Magnetic moments of MnCoFe4O8 (F-43m)

The starting structure is that of MnZnFe4O8 (F-43m), with Zn replaced by Co.

Method
VASP relaxed the atoms and the lattice in PBE+U, with PBE PAW potentials (O, Mn_pv, Fe_pv, Co), a 520 eV cutoff, Gaussian smearing of 0.05 eV, U = 3.9 eV on Mn d, U = 5.3 eV on Fe d, U = 3.32 eV on Co d and 5×5×5 k-points along the computed cell's own vectors. r2SCAN was run once at that geometry, with no U, from the same starting spins. The spins are collinear and spin–orbit coupling is left out, so no moment has an orbital part. An atom's moment is the part within a sphere round it, so the atoms' moments needn't add up to the cell's. In a test, such moments on V to Ni lay typically 0.2 to 0.4 μB from measured ordered moments. In a test, a search of spin orders like the one below ended with antiparallel spins for three in four known antiferromagnets, and with parallel ones for seven in eight ferromagnets.

Computing times, on virtual CPUs of a shared Intel Xeon server
Method | k-points | Work | Runs | Total CPU time
PBE+U (VASP) | 5×5×5 | 1 cell of 14 atoms, relaxed | 14 | 80 min
r2SCAN (VASP) | 5×5×5 | 1 cell of 14 atoms, fixed geometry | 1 | 20 min
A total includes any relaxation, mostly from another method's geometry, and further runs for band edges, spin states, other properties or references, whose cells and meshes can differ.

The PBE+U formation energy is against the pure elements, each relaxed by the same method but with no U on Mn, Fe or Co. It includes the fitted corrections of Wang et al. (2021) that the Materials Project uses: −0.687 eV for each O, −1.668 eV for each Mn, −2.256 eV for each Fe and −1.638 eV for each Co. In a test on known compounds, such values lay typically 0.05 eV per atom from measured enthalpies, and over 0.18 in one case of ten. It doesn't show whether the crystal is stable against other compounds.

Structure
The crystal is cubic (F-43m). Its 14-atom cell in fractional coordinates:
a, b, c = 6.061, 6.061, 6.061 Å; α, β, γ = 60°, 60°, 60°
O 0.8631 0.4106 0.8631
O 0.8631 0.8631 0.4106
O 0.8631 0.8631 0.8631
O 0.4106 0.8631 0.8631
O 0.3847 0.8458 0.3847
O 0.3847 0.3847 0.8458
O 0.3847 0.3847 0.3847
O 0.8458 0.3847 0.3847
Mn 0 0 0
Fe 0.6251 0.1246 0.6251
Fe 0.6251 0.6251 0.1246
Fe 0.6251 0.6251 0.6251
Fe 0.1246 0.6251 0.6251
Co 0.25 0.25 0.25

Spin moments in μB, in the same order of atoms:
PBE+U: 0.24 0.24 0.24 0.24 0.21 0.21 0.21 0.21 −4.47 4.28 4.28 4.28 4.28 −2.61
r2SCAN: 0.28 0.28 0.28 0.28 0.26 0.26 0.26 0.26 −4.26 4.09 4.09 4.09 4.09 −2.49

Results
Property | Method and value
Net spin moment of the 14-atom cell | PBE+U gives 12.00 μB, r2SCAN gives 11.98 μB
Formation energy | PBE+U gives −1.735 eV/atom
Volume | PBE+U gives 11.24 Å³ per atom

In PBE+U the state given has antiparallel spins that don't cancel, and a gap at the computed k-points. Its spins started with sizes of 5 μB on Mn, 5 μB on Fe and 0.6 μB on Co. The crystal was first relaxed from a start with parallel spins, and two other patterns of signs were then tried at that geometry. The lower lay 110 meV per atom of Co, Fe or Mn below the first state, so it was relaxed in its turn and is the one given. The first had parallel spins, with a net moment of 28.00 μB for this cell. An order that wasn't tried may lie lower. The relaxation kept the symmetry of the atoms and their starting spins. Any distortions of under 0.02 Å were then averaged out.

Experiment
The measured saturation moment per atom is 0.53 μB at 4 K (Szatmari et al., 2025; on samples of about this composition whose sites are disordered; it includes the orbital moment; on nanostructures), while PBE+U gives 0.86 μB.